Relaxed structures: Pb5CdTe6

One point defect at a time was put into Pb5CdTe6: Te vacancy (next to 6 Pb); Pb vacancy (site 1 of 3); Te-on-Pb antisite (site 2 of 3). The perfect cell has 24 atoms. Its lattice was held, and the atoms relaxed.

Pb5CdTe6 (P-1), relaxed in PBE:
{"group": "P-1", "cell": {"a": 4.596, "b": 7.955, "c": 12.141, "alpha": 109.03, "beta": 100.91, "gamma": 90.0}, "sites": [["Cd", "1d", 0.5, 0, 0], ["Pb", "1c", 0, 0.5, 0], ["Pb", "2i", 0.1654, 0.3319, 0.3333], ["Pb", "2i", 0.3348, 0.169, 0.6736], ["Te", "2i", 0.0744, 0.9235, 0.1527], ["Te", "2i", 0.2478, 0.7545, 0.4963], ["Te", "2i", 0.419, 0.5974, 0.8379]]}

A neutral Te vacancy (next to 6 Pb) in Pb5CdTe6 (P-1), 24-atom cell, relaxed in PBE:
23
Lattice="-4.5962 -7.9553 0.0029 -4.5962 7.9553 -0.0029 2.2981 3.9537 -11.2464" pbc="T T T"
Pb -2.293 -0.013 -11.238
Cd -4.558 3.93 -11.221
Cd -0.017 3.975 -11.232
Te -2.328 10.678 -9.536
Te -2.285 2.732 -9.392
Te -4.589 6.513 -9.43
Te -0.018 6.544 -9.402
Pb -4.609 1.31 -7.583
Pb 0.057 1.281 -7.563
Pb -2.3 -2.702 -7.46
Pb -2.292 5.367 -7.431
Te -2.308 0.042 -5.672
Te -4.603 3.908 -5.585
Te 0.004 3.886 -5.6
Pb -4.665 -1.285 -3.823
Pb -4.542 6.658 -3.799
Pb -6.9 2.63 -3.655
Pb -2.286 2.612 -3.633
Te -2.315 -2.583 -1.969
Te -6.894 -2.547 -1.834
Te -4.594 1.185 -1.745
Te 0 1.212 -1.74
Pb -4.607 3.979 -0.002

A neutral Pb vacancy (site 1 of 3) in Pb5CdTe6 (P-1), 24-atom cell, relaxed in PBE:
23
Lattice="-4.5962 -7.9553 0.0029 -4.5962 7.9553 -0.0029 2.2981 3.9537 -11.2464" pbc="T T T"
Te -2.301 10.694 -9.561
Te -2.29 2.739 -9.525
Te -0.036 6.531 -9.464
Te -4.592 6.486 -9.448
Pb -2.327 -2.682 -7.732
Pb -4.63 1.283 -7.622
Pb 0.02 1.306 -7.557
Pb -2.278 5.298 -7.487
Te -6.887 0.05 -5.658
Te -2.304 0.062 -5.675
Te -4.603 3.904 -5.588
Te 0.005 3.892 -5.572
Pb -4.616 6.611 -3.762
Pb -2.318 2.648 -3.69
Pb -6.861 2.671 -3.625
Pb -4.568 -1.32 -3.512
Te -2.262 -2.578 -1.782
Te -6.898 -2.533 -1.798
Te -4.594 1.215 -1.688
Te -0.008 1.215 -1.722
Pb -4.596 -3.978 0.001
Cd -6.894 0 0
Cd -2.298 0 0

A neutral Te-on-Pb antisite (site 2 of 3) in Pb5CdTe6 (P-1), 24-atom cell, relaxed in PBE:
24
Lattice="-4.5962 -7.9553 0.0029 -4.5962 7.9553 -0.0029 2.2981 3.9537 -11.2464" pbc="T T T"
Pb -2.226 -0.082 -11.178
Pb -2.383 7.873 -11.177
Te -4.581 5.861 -9.647
Te -0.004 6.579 -9.351
Te -2.075 2.686 -9.26
Te -2.52 10.647 -9.276
Te 0.01 1.302 -7.845
Pb -2.309 -2.665 -7.467
Pb -4.617 1.283 -7.516
Pb -2.287 5.3 -7.459
Te -6.94 0.122 -5.601
Te -2.248 0.108 -5.633
Te -4.568 -3.877 -5.479
Te -4.617 3.996 -5.53
Pb -4.589 -1.296 -3.81
Pb -2.258 2.642 -3.772
Pb -4.613 6.629 -3.75
Pb -6.935 2.691 -3.73
Te -6.885 -2.573 -1.67
Te -2.305 -2.504 -1.727
Te -0.103 1.313 -1.722
Te -4.481 1.367 -1.74
Cd -6.859 0.021 -0.509
Cd -2.338 0.024 -0.107
